Relaxed structures: SrCaSi4

Films of SrCaSi4 with (11-20) faces were cut to different thicknesses. Each has the bulk's composition, and bare surfaces. The in-plane lattice was held at the bulk's, and all atoms relaxed.

SrCaSi4 (P-3m1), relaxed in r2SCAN (VASP):
{"group": "P-3m1", "cell": {"a": 3.927, "c": 10.088}, "sites": [["Ca", "1b", 0, 0, 0.5], ["Si", "2d", "1/3", "2/3", 0.2984], ["Si", "2d", "1/3", "2/3", 0.7817], ["Sr", "1a", 0, 0, 0]]}

SrCaSi4 (P-3m1), relaxed in PBEsol (GPAW):
{"group": "P-3m1", "cell": {"a": 3.918, "c": 9.895}, "sites": [["Ca", "1b", 0, 0, 0.5], ["Si", "2d", "1/3", "2/3", 0.2991], ["Si", "2d", "1/3", "2/3", 0.7819], ["Sr", "1a", 0, 0, 0]]}

The (11-20) surface of SrCaSi4 (P-3m1), 3.9 Å film, relaxed in r2SCAN (VASP):
12
Lattice="10.0861 0 0 0 6.8033 0 0 0 14.9587" pbc="T T F"
Sr 0 3.402 6.378
Si 2.328 1.077 6.495
Si 7.252 1.198 6.512
Si 2.834 5.606 6.512
Si 7.758 5.726 6.495
Ca 5.043 3.402 6.621
Ca 5.043 0 8.337
Si 2.834 2.204 8.447
Si 7.252 4.599 8.447
Si 7.758 2.325 8.463
Si 2.328 4.479 8.463
Sr 0 0 8.58

The (11-20) surface of SrCaSi4 (P-3m1), 3.9 Å film, relaxed in PBEsol (GPAW):
12
Lattice="9.8974 0 0 0 6.7839 0 0 0 14.9587" pbc="T T F"
Sr 0 3.392 6.429
Si 2.317 1.097 6.477
Si 7.134 1.187 6.488
Si 2.764 5.597 6.488
Si 7.58 5.687 6.477
Ca 4.949 3.392 6.645
Ca 4.949 0 8.313
Sr 0 0 8.529
Si 2.764 2.205 8.471
Si 7.58 2.295 8.482
Si 2.317 4.488 8.482
Si 7.134 4.579 8.471

The (11-20) surface of SrCaSi4 (P-3m1), 5.9 Å film, relaxed in r2SCAN (VASP):
18
Lattice="10.0861 0 0 0 6.8033 0 0 0 16.9173" pbc="T T F"
Sr 0 3.402 6.129
Ca 5.043 3.402 6.245
Si 2.67 1.195 6.343
Si 7.416 1.195 6.343
Si 2.67 5.608 6.343
Si 7.416 5.608 6.343
Sr 0 0 8.459
Ca 5.043 0 8.459
Si 2.56 2.205 8.459
Si 7.526 2.205 8.459
Si 2.56 4.598 8.459
Si 7.526 4.598 8.459
Si 2.67 1.195 10.574
Si 7.416 1.195 10.574
Si 2.67 5.608 10.574
Si 7.416 5.608 10.574
Ca 5.043 3.402 10.673
Sr 0 3.402 10.788

The (11-20) surface of SrCaSi4 (P-3m1), 5.9 Å film, relaxed in PBEsol (GPAW):
18
Lattice="9.8974 0 0 0 6.7839 0 0 0 16.9173" pbc="T T F"
Sr 0 3.392 6.213
Si 2.621 1.191 6.334
Si 7.276 1.191 6.334
Si 2.621 5.593 6.334
Si 7.276 5.593 6.334
Ca 4.949 3.392 6.351
Sr 0 0 8.459
Ca 4.949 0 8.459
Si 2.534 2.197 8.459
Si 7.363 2.197 8.459
Si 2.534 4.587 8.459
Si 7.364 4.587 8.459
Si 2.621 1.191 10.584
Si 7.276 1.191 10.584
Ca 4.949 3.392 10.566
Si 2.621 5.593 10.584
Si 7.276 5.593 10.584
Sr 0 3.392 10.704

The (11-20) surface of SrCaSi4 (P-3m1), 7.8 Å film, relaxed in r2SCAN (VASP):
24
Lattice="10.0861 0 0 0 6.8033 0 0 0 18.876" pbc="T T F"
Sr 0 3.402 6.122
Si 2.628 1.196 6.298
Si 7.458 1.195 6.298
Ca 5.043 3.402 6.341
Si 2.628 5.608 6.298
Si 7.458 5.608 6.298
Sr 0 0 8.207
Ca 5.043 0 8.168
Si 2.592 2.215 8.398
Si 7.49 2.214 8.398
Si 2.596 4.589 8.398
Si 7.494 4.589 8.398
Si 2.596 1.187 10.478
Si 7.494 1.187 10.478
Si 2.592 5.616 10.478
Si 7.49 5.616 10.478
Sr 0 3.402 10.669
Ca 5.043 3.402 10.708
Ca 5.043 0 12.535
Si 2.628 2.206 12.578
Si 7.458 2.206 12.578
Si 2.628 4.597 12.578
Si 7.458 4.597 12.578
Sr 0 0 12.754

The (11-20) surface of SrCaSi4 (P-3m1), 7.8 Å film, relaxed in PBEsol (GPAW):
24
Lattice="9.8974 0 0 0 6.7839 0 0 0 18.876" pbc="T T F"
Sr 0 3.392 6.208
Si 2.59 1.197 6.285
Si 7.308 1.197 6.285
Si 2.589 5.587 6.285
Si 7.307 5.587 6.285
Ca 4.949 3.392 6.404
Sr 0 0 8.243
Ca 4.949 0 8.211
Si 2.541 2.204 8.394
Si 7.354 2.204 8.394
Si 2.544 4.58 8.394
Si 7.356 4.58 8.394
Si 2.544 1.188 10.482
Si 7.356 1.188 10.482
Si 2.541 5.596 10.482
Si 7.354 5.596 10.482
Sr 0 3.392 10.633
Ca 4.949 3.392 10.665
Ca 4.949 0 12.472
Si 2.589 2.195 12.591
Si 7.307 2.195 12.591
Si 2.59 4.589 12.591
Si 7.308 4.589 12.591
Sr 0 0 12.668
